Relaxed structures: Mg6YAg4

In Mg6YAg4, one Mg atom in 18 (4-fold site) was replaced by Li, Ca or Au. All runs used one cell of 33 atoms, in which the atoms and the lattice relaxed.

Li substituting for Mg (4-fold site) in Mg6YAg4 (P-6m2), 1 in 18, relaxed in r2SCAN:
{"group": "Amm2", "cell": {"a": 11.111, "b": 8.482, "c": 14.718}, "sites": [["Ag", "2a", 0, 0, 0.1753], ["Ag", "2b", 0.5, 0, 0.6617], ["Ag", "4c", 0.1602, 0, 0.6714], ["Ag", "4c", 0.3201, 0, 0.1762], ["Ag", "4d", 0, 0.2396, 0.4133], ["Ag", "8f", 0.3375, 0.2368, 0.4113], ["Li", "2a", 0, 0, 0.8047], ["Mg", "2b", 0.5, 0, 0.4657], ["Mg", "4c", 0.1665, 0, 0.4644], ["Mg", "4c", 0.3393, 0, 0.8021], ["Mg", "4d", 0, 0.2072, 0.5975], ["Mg", "4e", 0.5, 0.1925, 0.2615], ["Mg", "8f", 0.1623, 0.2042, 0.2707], ["Mg", "8f", 0.3271, 0.2037, 0.5986], ["Y", "2b", 0.5, 0, 0.0061], ["Y", "4c", 0.1668, 0, 0.9956]]}

Ca substituting for Mg (4-fold site) in Mg6YAg4 (P-6m2), 1 in 18, relaxed in r2SCAN:
{"group": "Amm2", "cell": {"a": 11.014, "b": 8.671, "c": 14.925}, "sites": [["Ag", "2a", 0, 0, 0.8166], ["Ag", "2b", 0.5, 0, 0.3248], ["Ag", "4c", 0.18, 0, 0.3453], ["Ag", "4c", 0.3657, 0, 0.8273], ["Ag", "4d", 0, 0.2283, 0.5858], ["Ag", "8f", 0.3161, 0.2469, 0.5847], ["Ca", "2a", 0, 0, 0.1986], ["Mg", "2b", 0.5, 0, 0.5396], ["Mg", "4c", 0.1683, 0, 0.537], ["Mg", "4c", 0.3234, 0, 0.1964], ["Mg", "4d", 0, 0.2031, 0.4007], ["Mg", "4e", 0.5, 0.2119, 0.7184], ["Mg", "8f", 0.181, 0.186, 0.741], ["Mg", "8f", 0.3477, 0.2098, 0.4029], ["Y", "2b", 0.5, 0, 0.0146], ["Y", "4c", 0.1674, 0, 0.9848]]}

Au substituting for Mg (4-fold site) in Mg6YAg4 (P-6m2), 1 in 18, relaxed in r2SCAN:
{"group": "Amm2", "cell": {"a": 10.971, "b": 8.508, "c": 14.825}, "sites": [["Ag", "2a", 0, 0, 0.6562], ["Ag", "2b", 0.5, 0, 0.1758], ["Ag", "4c", 0.1995, 0, 0.174], ["Ag", "4c", 0.3394, 0, 0.6721], ["Ag", "4e", 0.5, 0.2163, 0.4182], ["Ag", "8f", 0.1517, 0.2418, 0.4105], ["Au", "2b", 0.5, 0, 0.8196], ["Mg", "2a", 0, 0, 0.4652], ["Mg", "4c", 0.1527, 0, 0.8003], ["Mg", "4c", 0.3209, 0, 0.4648], ["Mg", "4d", 0, 0.1847, 0.2542], ["Mg", "4e", 0.5, 0.2093, 0.5988], ["Mg", "8f", 0.1762, 0.2064, 0.5975], ["Mg", "8f", 0.3406, 0.2158, 0.276], ["Y", "2a", 0, 0, 0.0127], ["Y", "4c", 0.336, 0, 0.9849]]}
